Relaxed structures: WGeSi

One point defect at a time was put into WGeSi: Ge vacancy (next to 2 Ge, 3 Si and 5 W); Si-on-Ge antisite (next to 2 Ge, 3 Si and 5 W); W-on-Ge antisite (next to 2 Ge, 3 Si and 5 W). The perfect cell has 24 atoms. Its lattice was held, and the atoms relaxed.

A neutral Ge vacancy (next to 2 Ge, 3 Si and 5 W) in WGeSi (Amm2), 24-atom cell, relaxed in PBEsol:
23
Lattice="6.5054 0 0 0 -6.516 0 -3.2527 3.258 -8.0009" pbc="T T T"
Ge -1.626 -1.597 -6.699
Ge 1.626 1.57 -6.696
Ge -1.626 1.605 -6.638
Ge 0.108 -3.142 -5.38
Ge 3.145 -3.142 -5.38
Si 0.074 -0.068 -5.324
Si 3.178 -0.068 -5.324
W 4.879 -1.58 -3.975
W 1.626 1.576 -3.974
W 4.879 1.578 -3.991
W 1.626 -1.58 -3.92
Ge -0.029 -3.293 -2.665
Ge 3.282 -3.293 -2.665
Si -0.03 0.024 -2.669
Si 3.282 0.024 -2.669
Si 1.626 -4.93 -1.331
Si 1.626 -1.607 -1.333
Si 4.879 -1.596 -1.331
Si 4.879 -4.919 -1.126
W 0.031 -0.04 -0.065
W 3.221 -0.04 -0.065
W 0.03 -3.235 -0.043
W 3.223 -3.235 -0.043

A neutral Si-on-Ge antisite (next to 2 Ge, 3 Si and 5 W) in WGeSi (Amm2), 24-atom cell, relaxed in PBEsol:
24
Lattice="6.5054 0 0 0 -6.516 0 -3.2527 3.258 -8.0009" pbc="T T T"
Ge -1.626 -1.594 -6.696
Si 1.626 -1.588 -6.722
Ge -1.626 1.592 -6.697
Ge 1.626 1.592 -6.696
Ge 0.015 -3.243 -5.311
Ge 3.238 -3.243 -5.311
Si 0.016 -0.015 -5.277
Si 3.237 -0.015 -5.277
W 1.626 -1.585 -3.997
W 4.879 -1.584 -3.974
W 1.626 1.585 -3.974
W 4.879 1.585 -3.987
Ge -0.003 -3.261 -2.653
Ge 3.256 -3.261 -2.653
Si -0.004 0.004 -2.674
Si 3.257 0.004 -2.674
Si 1.626 -4.928 -1.328
Si 4.879 -4.926 -1.317
Si 1.626 -1.587 -1.324
Si 4.879 -1.589 -1.328
W 3.264 -3.27 -0.022
W 6.494 -3.27 -0.022
W -0.01 0.01 -0.047
W 3.263 0.01 -0.047

A neutral W-on-Ge antisite (next to 2 Ge, 3 Si and 5 W) in WGeSi (Amm2), 24-atom cell, relaxed in PBEsol:
24
Lattice="6.5054 0 0 0 -6.516 0 -3.2527 3.258 -8.0009" pbc="T T T"
Ge -1.626 -1.638 -6.676
W 1.626 -1.413 -6.69
Ge 1.626 1.536 -6.679
Ge -1.626 1.602 -6.686
Ge 0.049 -3.241 -5.322
Ge 3.204 -3.241 -5.322
Si -0.031 -0.007 -5.231
Si 3.283 -0.007 -5.231
W 1.626 -1.565 -4.015
W 4.879 -1.594 -3.954
W 1.626 1.549 -3.955
W 4.879 1.592 -3.974
Ge 0.006 -3.27 -2.665
Ge 3.246 -3.27 -2.665
Si -0.015 0.002 -2.664
Si 3.268 0.002 -2.664
Si 1.626 -4.947 -1.353
Si 1.626 -1.555 -1.356
Si 4.879 -1.591 -1.351
Si 4.879 -4.951 -1.311
W 0.053 -3.262 -0.063
W 3.2 -3.262 -0.063
W -0.013 -0.025 -0.058
W 3.265 -0.025 -0.058
